Relaxed structures: SrHfO3

Biaxial strain was applied to SrHfO3 in the (010) plane. Positive strain is tensile. The atoms and the rest of the lattice relaxed, so that the only stress is the imposed one.

SrHfO3 (Cmcm), relaxed in optPBE-vdW (VASP):
{"group": "Cmcm", "cell": {"a": 8.185, "b": 8.277, "c": 8.235}, "sites": [["Hf", "8d", 0.25, 0.25, 0], ["O", "8e", 0.2153, 0, 0], ["O", "8f", 0, 0.2824, 0.5426], ["O", "8g", 0.2062, 0.2539, 0.25], ["Sr", "4c", 0, 0.0065, 0.75], ["Sr", "4c", 0, 0.4903, 0.25]]}

SrHfO3 (Cmcm), -1.5% biaxial strain in the (010) plane, relaxed in r2SCAN (our DFT code):
{"group": "Cmcm", "cell": {"a": 8.008, "b": 8.331, "c": 8.061}, "sites": [["Hf", "8d", 0.25, 0.25, 0], ["O", "8e", 0.2332, 0, 0], ["O", "8f", 0, 0.2654, 0.5564], ["O", "8g", 0.1939, 0.2519, 0.25], ["Sr", "4c", 0, 0.0041, 0.75], ["Sr", "4c", 0, 0.4956, 0.25]]}

SrHfO3 (Cmcm), -1.5% biaxial strain in the (010) plane, relaxed in PBEsol (our DFT code):
{"group": "Cmcm", "cell": {"a": 7.972, "b": 8.299, "c": 8.028}, "sites": [["Hf", "8d", 0.25, 0.25, 0], ["O", "8e", 0.2302, 0, 0], ["O", "8f", 0, 0.268, 0.5588], ["O", "8g", 0.1914, 0.2522, 0.25], ["Sr", "4c", 0, 0.0045, 0.75], ["Sr", "4c", 0, 0.4948, 0.25]]}

SrHfO3 (Cmcm), -1.5% biaxial strain in the (010) plane, relaxed in optPBE-vdW (VASP):
{"group": "Cmcm", "cell": {"a": 8.062, "b": 8.382, "c": 8.112}, "sites": [["Hf", "8d", 0.25, 0.25, 0], ["O", "8e", 0.2335, 0, 0], ["O", "8f", 0, 0.2653, 0.5551], ["O", "8g", 0.1952, 0.2518, 0.25], ["Sr", "4c", 0, 0.0041, 0.75], ["Sr", "4c", 0, 0.4956, 0.25]]}

SrHfO3 (Cmcm), +1.5% biaxial strain in the (010) plane, relaxed in r2SCAN (our DFT code):
{"group": "Cmcm", "cell": {"a": 8.252, "b": 8.139, "c": 8.306}, "sites": [["Hf", "8d", 0.25, 0.25, 0], ["O", "8e", 0.2068, 0, 0], ["O", "8f", 0, 0.2899, 0.5337], ["O", "8g", 0.2146, 0.255, 0.25], ["Sr", "4c", 0, 0.0071, 0.75], ["Sr", "4c", 0, 0.4884, 0.25]]}

SrHfO3 (Cmcm), +1.5% biaxial strain in the (010) plane, relaxed in PBEsol (our DFT code):
{"group": "Cmcm", "cell": {"a": 8.215, "b": 8.107, "c": 8.273}, "sites": [["Hf", "8d", 0.25, 0.25, 0], ["O", "8e", 0.204, 0, 0], ["O", "8f", 0, 0.2921, 0.5358], ["O", "8g", 0.2121, 0.2554, 0.25], ["Sr", "4c", 0, 0.0069, 0.75], ["Sr", "4c", 0, 0.4873, 0.25]]}

SrHfO3 (Cmcm), +1.5% biaxial strain in the (010) plane, relaxed in optPBE-vdW (VASP):
{"group": "Cmcm", "cell": {"a": 8.307, "b": 8.192, "c": 8.359}, "sites": [["Hf", "8d", 0.25, 0.25, 0], ["O", "8e", 0.2083, 0, 0], ["O", "8f", 0, 0.2886, 0.5335], ["O", "8g", 0.2151, 0.2547, 0.25], ["Sr", "4c", 0, 0.0072, 0.75], ["Sr", "4c", 0, 0.4889, 0.25]]}

SrHfO3 (Cmcm), +3% biaxial strain in the (010) plane, relaxed in r2SCAN (our DFT code):
{"group": "Cmcm", "cell": {"a": 8.374, "b": 8.07, "c": 8.429}, "sites": [["Hf", "8d", 0.25, 0.25, 0], ["O", "8e", 0.2031, 0, 0], ["O", "8f", 0, 0.2927, 0.5268], ["O", "8g", 0.2217, 0.2553, 0.25], ["Sr", "4c", 0, 0.0076, 0.75], ["Sr", "4c", 0, 0.4883, 0.25]]}

SrHfO3 (Cmcm), +3% biaxial strain in the (010) plane, relaxed in PBEsol (our DFT code):
{"group": "Cmcm", "cell": {"a": 8.336, "b": 8.038, "c": 8.395}, "sites": [["Hf", "8d", 0.25, 0.25, 0], ["O", "8e", 0.2002, 0, 0], ["O", "8f", 0, 0.2949, 0.529], ["O", "8g", 0.2191, 0.2558, 0.25], ["Sr", "4c", 0, 0.0076, 0.75], ["Sr", "4c", 0, 0.487, 0.25]]}

SrHfO3 (Cmcm), +3% biaxial strain in the (010) plane, relaxed in optPBE-vdW (VASP):
{"group": "Cmcm", "cell": {"a": 8.43, "b": 8.123, "c": 8.483}, "sites": [["Hf", "8d", 0.25, 0.25, 0], ["O", "8e", 0.2046, 0, 0], ["O", "8f", 0, 0.2915, 0.527], ["O", "8g", 0.2218, 0.255, 0.25], ["Sr", "4c", 0, 0.0076, 0.75], ["Sr", "4c", 0, 0.4887, 0.25]]}

SrHfO3 (Cmcm), +3% biaxial strain in the (010) plane, other dimensions held, relaxed in r2SCAN (our DFT code):
{"group": "Cmcm", "cell": {"a": 8.374, "b": 8.225, "c": 8.429}, "sites": [["Hf", "8d", 0.25, 0.25, 0], ["O", "8e", 0.2105, 0, 0], ["O", "8f", 0, 0.2868, 0.5309], ["O", "8g", 0.2176, 0.2551, 0.25], ["Sr", "4c", 0, 0.0065, 0.75], ["Sr", "4c", 0, 0.4892, 0.25]]}

SrHfO3 (Cmcm), +3% biaxial strain in the (010) plane, other dimensions held, relaxed in PBEsol (our DFT code):
{"group": "Cmcm", "cell": {"a": 8.336, "b": 8.193, "c": 8.395}, "sites": [["Hf", "8d", 0.25, 0.25, 0], ["O", "8e", 0.2076, 0, 0], ["O", "8f", 0, 0.2892, 0.5331], ["O", "8g", 0.215, 0.2555, 0.25], ["Sr", "4c", 0, 0.0061, 0.75], ["Sr", "4c", 0, 0.488, 0.25]]}

SrHfO3 (Cmcm), +3% biaxial strain in the (010) plane, other dimensions held, relaxed in optPBE-vdW (VASP):
{"group": "Cmcm", "cell": {"a": 8.43, "b": 8.277, "c": 8.483}, "sites": [["Hf", "8d", 0.25, 0.25, 0], ["O", "8e", 0.2118, 0, 0], ["O", "8f", 0, 0.2856, 0.5309], ["O", "8g", 0.2179, 0.2548, 0.25], ["Sr", "4c", 0, 0.0067, 0.75], ["Sr", "4c", 0, 0.4897, 0.25]]}
